Relaxed structures: In3GaP2Sb2

In In3GaP2Sb2, every Ga atom was replaced by B or Al. Each began in the structure of In3GaP2Sb2, and the atoms and the lattice relaxed within its symmetry.

In3GaP2Sb2 (Cm), relaxed in PBEsol (VASP):
{"group": "Cm", "cell": {"a": 14.309, "b": 4.288, "c": 7.477, "beta": 100.21}, "sites": [["Ga", "2a", 0.011, 0, 0.0238], ["In", "2a", 0.24, 0.5, 0.2615], ["In", "2a", 0.2589, 0, 0.7333], ["In", "2a", 0.4888, 0, 0.4768], ["P", "2a", 0.0586, 0.5, 0.1808], ["P", "2a", 0.307, 0, 0.425], ["Sb", "2a", 0.0609, 0, 0.697], ["Sb", "2a", 0.3247, 0.5, 0.9517]]}

In3BP2Sb2 (Cm), unstable to distortion according to a learned potential, relaxed in PBEsol (VASP):
{"group": "Cm", "cell": {"a": 13.94, "b": 4.018, "c": 7.294, "beta": 99.42}, "sites": [["B", "2a", 0.0113, 0, 0.0251], ["In", "2a", 0.2332, 0.5, 0.2452], ["In", "2a", 0.2588, 0, 0.7407], ["In", "2a", 0.4888, 0, 0.4691], ["P", "2a", 0.0494, 0.5, 0.1474], ["P", "2a", 0.3036, 0, 0.4257], ["Sb", "2a", 0.059, 0, 0.7328], ["Sb", "2a", 0.346, 0.5, 0.964]]}

In3AlP2Sb2 (Cm), relaxed in r2SCAN (VASP):
{"group": "Cm", "cell": {"a": 14.392, "b": 4.304, "c": 7.509, "beta": 100.25}, "sites": [["Al", "2a", 0.4883, 0.5, 0.9741], ["In", "2a", 0.0113, 0.5, 0.523], ["In", "2a", 0.2418, 0.5, 0.2665], ["In", "2a", 0.2595, 0, 0.7395], ["P", "2a", 0.1932, 0.5, 0.5744], ["P", "2a", 0.4414, 0, 0.8204], ["Sb", "2a", 0.1749, 0, 0.0489], ["Sb", "2a", 0.4395, 0.5, 0.3033]]}

In3AlP2Sb2 (Cm), relaxed in PBEsol (VASP):
{"group": "Cm", "cell": {"a": 14.322, "b": 4.29, "c": 7.473, "beta": 100.28}, "sites": [["Al", "2a", 0.488, 0.5, 0.9735], ["In", "2a", 0.0113, 0.5, 0.5231], ["In", "2a", 0.2416, 0.5, 0.2669], ["In", "2a", 0.2597, 0, 0.7391], ["P", "2a", 0.1931, 0.5, 0.5751], ["P", "2a", 0.4415, 0, 0.8199], ["Sb", "2a", 0.1752, 0, 0.0487], ["Sb", "2a", 0.4395, 0.5, 0.3037]]}
